Relaxed structures: Zn2AsBr

In Zn2AsBr, a fraction x of the As atoms was replaced by P. Every composition used one cell of 12 atoms with 3 of these sites, and the atoms and the lattice relaxed.

Zn2AsBr (P2), relaxed in PBEsol (VASP):
{"group": "P2", "cell": {"a": 7.013, "b": 4.101, "c": 9.368, "beta": 90.01}, "sites": [["As", "1c", 0.5, 0.0688, 0], ["As", "2e", 0.249, 0.7681, 0.3315], ["Br", "1a", 0, 0.4542, 0], ["Br", "2e", 0.2522, 0.3228, 0.6764], ["Zn", "1b", 0, 0.7069, 0.5], ["Zn", "1d", 0.5, 0.7487, 0.5], ["Zn", "2e", 0.296, 0.2659, 0.2047], ["Zn", "2e", 0.3118, 0.654, 0.8867]]}
